Computed properties of Sn6O5Se (Amm2)

Sn6O5Se was derived from Sn6S5Se (Amm2; itself made from SnS by substitution) by replacing S by O.

VASP relaxed the cell in rev-vdW-DF2, with PBE PAW potentials (O, Se, Sn_d), a 520 eV cutoff, Gaussian smearing of 0.1 eV. That geometry also served for the hybrid HSE06@PBE (GPAW) and SCAN (VASP).

Computing times, on virtual CPUs of a shared server
Method | k-points | One run
rev-vdW-DF2 (VASP) | 2×7×7 | not given
SCAN (VASP) | 2×7×7 | not given
HSE06@PBE (GPAW) | 1×4×4 | 6.9 min on 4 CPUs
One run is the wall time to compute the 12-atom cell from scratch, at fixed geometry with those k-points, plus any analysis of its bands, orbitals and charges, which differs between methods.

The cell's proportions changed by 25% as it relaxed. A machine-learned potential finds that this structure, once disturbed, distorts and gains at least 85 meV per atom. In rev-vdW-DF2, the conduction edge lies off the points of symmetry and was only roughly located, which at times puts the electron mass 10% or more off.

Property | Method and value
Band gap (eV) | rev-vdW-DF2 gives 0.36, HSE06@PBE gives 0.70, SCAN gives 0.46
Formation energy (eV/atom) | rev-vdW-DF2 gives −1.081
Volume per atom (Å³) | rev-vdW-DF2 gives 19.84
Harmonic-mean electron mass (m_e) | rev-vdW-DF2 gives 0.402
Harmonic-mean hole mass (m_e) | rev-vdW-DF2 gives 0.36

In rev-vdW-DF2 the gap is indirect; the valence edge is mainly Sn s, O p and Se p.

The crystal is orthorhombic (Amm2). Its primitive cell in POSCAR format:
Sn6O5Se
1.0
0 10.719 0
-1.7803 0 6.2365
1.7803 0 6.2365
O Se Sn
5 1 6
Direct
0.5 0.3313 0.3313
0.3502 0.701 0.701
0.1694 0.3109 0.3109
0.8306 0.3109 0.3109
0.6498 0.701 0.701
0 0.6192 0.6192
0.5 0.1582 0.1582
0.336 0.8692 0.8692
0.2052 0.142 0.142
0 0.8451 0.8451
0.7948 0.142 0.142
0.664 0.8692 0.8692